Computed properties of Hg8S3Se5 (R3m)

Hg8S3Se5 was built from Zn8S3Se5 (R3m; itself made from ZnSe by substitution) by replacing Zn by Hg.

Method
Structure relaxed by r2SCAN in a DFT program. Relaxed separately: PBEsol.

Computing times, on virtual CPUs of a shared AMD EPYC server
Method | k-points | One run
r2SCAN | 7×7×7 | 4 min on 2 CPUs
PBEsol | 7×7×7 | 2.6 min on 2 CPUs
HSE06 | 4×4×4 | 3.4 min on 12 CPUs
One run is the wall time to compute the 16-atom cell from scratch, at fixed geometry with those k-points, plus any analysis of its bands, orbitals and charges, which differs between methods. Semilocal runs correct the energies, forces and stresses of HSE06 for a coarse k-mesh, and a single run's time leaves them out.

The formation energy's elemental references include the S8 molecule. For the thermal conductivity, force constants were fitted to randomly displaced supercells, with k-meshes of their own, for the phonons' Boltzmann equation with three-phonon, four-phonon and isotope scattering. The crystal is perfect, ordered and at its 0 K volume, and conduction and scattering by electrons are left out. With PBEsol, half of about 90 measured crystals came within a fifth and nine in ten within a factor of 1.7, not counting the softest and most anharmonic, for which no value is given. Heat that tunnels between modes is added, by Wigner's formula. Where a gap was too narrow for Born charges, long-range dipole forces are left out, which in tests changed a value by up to about 10%. A random alloy can conduct several times less than an ordered one, and tens of times less if its masses differ widely.

Structure
The crystal is trigonal (R3m). Its primitive cell in POSCAR format:
Hg8S3Se5
1.0
2.1512 3.726 0
-2.1512 3.726 0
0 -2.484 28.1483
S Hg Se
3 8 5
Direct
0.719 0.719 0.1569
0.8443 0.8443 0.533
0.2173 0.2173 0.652
0.0001 0.0001 0.0003
0.3765 0.3765 0.1294
0.7493 0.7493 0.248
0.1255 0.1255 0.3766
0.5019 0.5019 0.5056
0.8748 0.8748 0.6245
0.2477 0.2477 0.743
0.6239 0.6239 0.8716
0.3447 0.3447 0.0342
0.094 0.094 0.2819
0.4701 0.4701 0.4104
0.5923 0.5923 0.777
0.9685 0.9685 0.9056

Properties
Property | r2SCAN | PBEsol
Formation energy (eV/atom) | −0.238 | −0.199
Volume per atom (Å³) | 28.20 | 27.50
Mean lattice thermal conductivity at 300 K (W/(m K)) | n/a | 0.89
Bulk modulus (GPa) | n/a | 54

It has no band gap in r2SCAN. It has none in HSE06 either.

Stability
At 0 K, r2SCAN finds no imaginary vibration at the zone centre.